Relaxed structures: Cs2IrOCl5

Films of Cs2IrOCl5 with (001) faces were cut to different thicknesses. Each has the bulk's composition, and bare surfaces. The in-plane lattice was held at the bulk's, and all atoms relaxed.

Cs2IrOCl5 (Cmcm), spin-polarized, relaxed in HSE06:
{"group": "Cmcm", "cell": {"a": 7.21, "b": 17.148, "c": 8.769}, "sites": [["Cl", "4c", 0, 0.2462, 0.75], ["Cl", "16h", 0.2312, 0.3814, 0.5615], ["Cs", "4c", 0, 0.0307, 0.75], ["Cs", "4c", 0, 0.2707, 0.25], ["Ir", "4c", 0, 0.3863, 0.75], ["O", "4c", 0, 0.4891, 0.75]]}

The (001) surface of Cs2IrOCl5 (Cmcm), 4.3 Å film, spin-polarized, relaxed in HSE06:
9
Lattice="7.2099 0 0 -3.6049 8.5676 0 0 0 16.2968" pbc="T T F"
Cl 1.953 2.043 6.485
Cl 5.257 2.043 6.485
O 3.605 0.211 8.148
Ir 3.605 1.973 8.148
Cs 0 4.36 8.148
Cl 3.605 4.406 8.148
Cs 3.605 8.281 8.148
Cl 1.953 2.043 9.812
Cl 5.257 2.043 9.812

The (001) surface of Cs2IrOCl5 (Cmcm), 4.3 Å film, spin-polarized, relaxed in PBEsol:
9
Lattice="7.0369 0 0 -3.5185 8.2049 0 0 0 16.2968" pbc="T T F"
Cl 1.875 1.961 6.487
Cl 5.161 1.961 6.487
O 3.518 0.09 8.148
Ir 3.518 1.875 8.148
Cs 0 4.256 8.148
Cl 3.518 4.291 8.148
Cs 3.518 7.889 8.148
Cl 1.875 1.961 9.81
Cl 5.161 1.961 9.81

The (001) surface of Cs2IrOCl5 (Cmcm), 4.3 Å film, spin-polarized, relaxed in r2SCAN:
9
Lattice="7.1589 0 0 -3.5795 8.3455 0 0 0 16.2968" pbc="T T F"
Cl 1.922 1.989 6.478
Cl 5.237 1.989 6.478
O 3.579 0.132 8.148
Ir 3.579 1.909 8.148
Cs 0 4.337 8.148
Cl 3.579 4.357 8.148
Cs 3.579 8.003 8.148
Cl 1.922 1.989 9.819
Cl 5.237 1.989 9.819

The (001) surface of Cs2IrOCl5 (Cmcm), 8.6 Å film, spin-polarized, relaxed in HSE06:
18
Lattice="7.2099 0 0 -3.6049 8.5676 0 0 0 20.6133" pbc="T T F"
Cl 1.954 2.145 6.515
Cl 5.256 2.145 6.515
Cs 3.605 8.168 7.929
O 3.605 0.179 8.009
Ir 3.605 1.935 8.146
Cl 3.605 4.345 8.355
Cs 0 4.473 8.483
Cl 1.935 1.885 9.82
Cl 5.275 1.885 9.82
Cl -1.67 6.683 10.793
Cl 1.67 6.683 10.793
Cs 3.605 4.094 12.131
Cl 0 4.222 12.258
Ir 0 6.632 12.467
O 0 8.388 12.604
Cs 0 0.399 12.684
Cl -1.651 6.422 14.098
Cl 1.651 6.422 14.098

The (001) surface of Cs2IrOCl5 (Cmcm), 8.6 Å film, spin-polarized, relaxed in PBEsol:
18
Lattice="7.0369 0 0 -3.5185 8.2049 0 0 0 20.6133" pbc="T T F"
Cl 1.877 2.063 6.554
Cl 5.16 2.063 6.554
O 3.518 0.048 8.036
Cs 3.518 7.781 7.965
Ir 3.518 1.827 8.182
Cl 3.518 4.221 8.412
Cs 0 4.339 8.498
Cl 1.854 1.782 9.847
Cl 5.183 1.782 9.847
Cl -1.665 6.423 10.767
Cl 1.665 6.423 10.767
Cs 3.518 3.866 12.115
Cl 0 3.984 12.202
Ir 0 6.378 12.432
Cs 0 0.424 12.648
O 0 8.157 12.578
Cl -1.641 6.142 14.06
Cl 1.641 6.142 14.06

The (001) surface of Cs2IrOCl5 (Cmcm), 8.6 Å film, spin-polarized, relaxed in r2SCAN:
18
Lattice="7.1589 0 0 -3.5795 8.3455 0 0 0 20.6133" pbc="T T F"
Cl 1.926 2.057 6.53
Cl 5.233 2.057 6.53
O 3.579 0.073 8.046
Cs 3.579 7.871 7.963
Ir 3.579 1.844 8.17
Cl 3.579 4.269 8.38
Cs 0 4.401 8.467
Cl 1.9 1.811 9.848
Cl 5.258 1.811 9.848
Cl -1.679 6.534 10.765
Cl 1.679 6.534 10.765
Cs 3.579 3.944 12.146
Cl 0 4.077 12.234
Ir 0 6.501 12.444
O 0 8.273 12.568
Cs 0 0.474 12.65
Cl -1.654 6.288 14.083
Cl 1.654 6.288 14.083

The (001) surface of Cs2IrOCl5 (Cmcm), 12.9 Å film, spin-polarized, relaxed in HSE06:
27
Lattice="7.2099 0 0 -3.6049 8.5676 0 0 0 24.9298" pbc="T T F"
Cl 1.953 2.112 6.469
Cl 5.257 2.112 6.469
Cs 3.605 8.16 7.922
O 3.605 0.194 8.019
Ir 3.605 1.954 8.104
Cl 3.605 4.364 8.237
Cs 0 4.481 8.392
Cl 1.938 1.947 9.782
Cl 5.272 1.947 9.782
Cl -1.668 6.559 10.814
Cl 1.668 6.559 10.814
Cs 0 0.514 12.465
Cs 3.605 3.927 12.465
Cl 0 4.237 12.465
Ir 0 6.646 12.465
O 0 8.407 12.465
Cl -1.668 6.559 14.116
Cl 1.668 6.559 14.116
Cl 1.938 1.947 15.148
Cl 5.272 1.947 15.148
Cs 0 4.481 16.538
Cl 3.605 4.364 16.693
Ir 3.605 1.954 16.825
O 3.605 0.194 16.911
Cs 3.605 8.16 17.008
Cl 1.953 2.112 18.461
Cl 5.257 2.112 18.461

The (001) surface of Cs2IrOCl5 (Cmcm), 12.9 Å film, spin-polarized, relaxed in PBEsol:
27
Lattice="7.0369 0 0 -3.5185 8.2049 0 0 0 24.9298" pbc="T T F"
Cl 1.876 2.036 6.532
Cl 5.161 2.036 6.532
Cs 3.518 7.796 8.009
O 3.518 0.075 8.077
Ir 3.518 1.858 8.166
Cl 3.518 4.252 8.314
Cs 0 4.357 8.416
Cl 1.859 1.859 9.838
Cl 5.178 1.859 9.838
Cl -1.664 6.279 10.82
Cl 1.664 6.279 10.82
Cs 0 0.489 12.465
Cs 3.518 3.688 12.465
Cl 0 3.989 12.465
Ir 0 6.382 12.465
O 0 8.166 12.465
Cl -1.664 6.279 14.11
Cl 1.664 6.279 14.11
Cl 1.859 1.859 15.092
Cl 5.178 1.859 15.092
Cs 0 4.357 16.513
Cl 3.518 4.252 16.615
Ir 3.518 1.858 16.764
O 3.518 0.075 16.853
Cs 3.518 7.796 16.921
Cl 1.876 2.036 18.398
Cl 5.161 2.036 18.398

The (001) surface of Cs2IrOCl5 (Cmcm), 12.9 Å film, spin-polarized, relaxed in r2SCAN:
27
Lattice="7.1589 0 0 -3.5795 8.3455 0 0 0 24.9298" pbc="T T F"
Cl 1.924 2.038 6.504
Cl 5.235 2.038 6.504
Cs 3.579 7.89 7.998
O 3.579 0.103 8.075
Ir 3.579 1.878 8.149
Cl 3.579 4.302 8.285
Cs 0 4.423 8.389
Cl 1.907 1.887 9.832
Cl 5.252 1.887 9.832
Cl -1.674 6.42 10.806
Cl 1.674 6.42 10.806
Cs 0 0.539 12.465
Cs 3.579 3.786 12.465
Cl 0 4.097 12.465
Ir 0 6.517 12.465
O 0 8.293 12.465
Cl -1.674 6.42 14.124
Cl 1.674 6.42 14.124
Cl 1.907 1.887 15.097
Cl 5.252 1.887 15.097
Cs 0 4.423 16.541
Cl 3.579 4.302 16.645
Ir 3.579 1.878 16.781
O 3.579 0.103 16.855
Cs 3.579 7.89 16.932
Cl 1.924 2.038 18.425
Cl 5.235 2.038 18.425

The (001) surface of Cs2IrOCl5 (Cmcm), 17.3 Å film, spin-polarized, relaxed in HSE06:
36
Lattice="7.2099 0 0 -3.6049 8.5676 0 0 0 29.2463" pbc="T T F"
Cl 1.953 2.084 6.445
Cl 5.257 2.084 6.445
Cs 3.605 8.119 7.878
O 3.605 0.148 7.974
Ir 3.605 1.908 8.078
Cl 3.605 4.316 8.241
Cs 0 4.439 8.401
Cl 1.937 1.883 9.754
Cl 5.273 1.883 9.754
Cl -1.67 6.577 10.777
Cl 1.67 6.577 10.777
Cl 0 4.207 12.335
Cs 3.605 3.91 12.369
Ir 0 6.611 12.429
Cs 0 0.507 12.464
O 0 8.372 12.486
Cl -1.665 6.475 14.08
Cl 1.665 6.475 14.08
Cl 1.94 2.093 15.167
Cl 5.27 2.093 15.167
O 3.605 0.196 16.761
Ir 3.605 1.956 16.817
Cs 3.605 8.06 16.782
Cl 3.605 4.36 16.911
Cs 0 4.658 16.877
Cl 1.935 1.99 18.469
Cl 5.275 1.99 18.469
Cl -1.668 6.685 19.492
Cl 1.668 6.685 19.492
Cs 3.605 4.129 20.845
Cl 0 4.252 21.006
Ir 0 6.66 21.168
O 0 8.419 21.273
Cs 0 0.448 21.369
Cl -1.652 6.483 22.801
Cl 1.652 6.483 22.801

The (001) surface of Cs2IrOCl5 (Cmcm), 17.3 Å film, spin-polarized, relaxed in PBEsol:
36
Lattice="7.0369 0 0 -3.5185 8.2049 0 0 0 29.2463" pbc="T T F"
Cl 1.876 2.04 6.54
Cl 5.161 2.04 6.54
O 3.518 0.048 8.048
Cs 3.518 7.772 7.979
Ir 3.518 1.829 8.169
Cl 3.518 4.22 8.368
Cs 0 4.328 8.474
Cl 1.858 1.798 9.839
Cl 5.179 1.798 9.839
Cl -1.666 6.31 10.819
Cl 1.666 6.31 10.819
Cs 3.518 3.68 12.382
Cl 0 3.96 12.356
Cs 0 0.473 12.516
Ir 0 6.348 12.466
O 0 8.131 12.532
Cl -1.658 6.185 14.111
Cl 1.658 6.185 14.111
Cl 1.861 2.02 15.135
Cl 5.176 2.02 15.135
O 3.518 0.074 16.714
Cs 3.518 7.732 16.73
Ir 3.518 1.857 16.78
Cl 3.518 4.245 16.89
Cs 0 4.525 16.864
Cl 1.853 1.895 18.427
Cl 5.184 1.895 18.427
Cl -1.661 6.407 19.407
Cl 1.661 6.407 19.407
Cs 3.518 3.877 20.773
Cl 0 3.985 20.879
Ir 0 6.376 21.077
O 0 8.157 21.199
Cs 0 0.433 21.268
Cl -1.643 6.165 22.706
Cl 1.643 6.165 22.706

The (001) surface of Cs2IrOCl5 (Cmcm), 17.3 Å film, spin-polarized, relaxed in r2SCAN:
36
Lattice="7.1589 0 0 -3.5795 8.3455 0 0 0 29.2463" pbc="T T F"
Cl 1.924 2.031 6.503
Cl 5.235 2.031 6.503
O 3.579 0.067 8.04
Cs 3.579 7.857 7.962
Ir 3.579 1.84 8.144
Cl 3.579 4.263 8.326
Cs 0 4.386 8.432
Cl 1.905 1.821 9.826
Cl 5.254 1.821 9.826
Cl -1.677 6.44 10.794
Cl 1.677 6.44 10.794
Cl 0 4.061 12.35
Cs 3.579 3.769 12.377
Cs 0 0.519 12.504
Ir 0 6.476 12.453
O 0 8.251 12.516
Cl -1.668 6.322 14.112
Cl 1.668 6.322 14.112
Cl 1.911 2.023 15.135
Cl 5.248 2.023 15.135
O 3.579 0.094 16.73
Cs 3.579 7.827 16.742
Ir 3.579 1.869 16.793
Cl 3.579 4.285 16.896
Cs 0 4.576 16.869
Cl 1.903 1.906 18.452
Cl 5.256 1.906 18.452
Cl -1.674 6.524 19.421
Cl 1.674 6.524 19.421
Cs 3.579 3.96 20.814
Cl 0 4.083 20.92
Ir 0 6.505 21.103
O 0 8.278 21.206
Cs 0 0.489 21.284
Cl -1.655 6.314 22.743
Cl 1.655 6.314 22.743
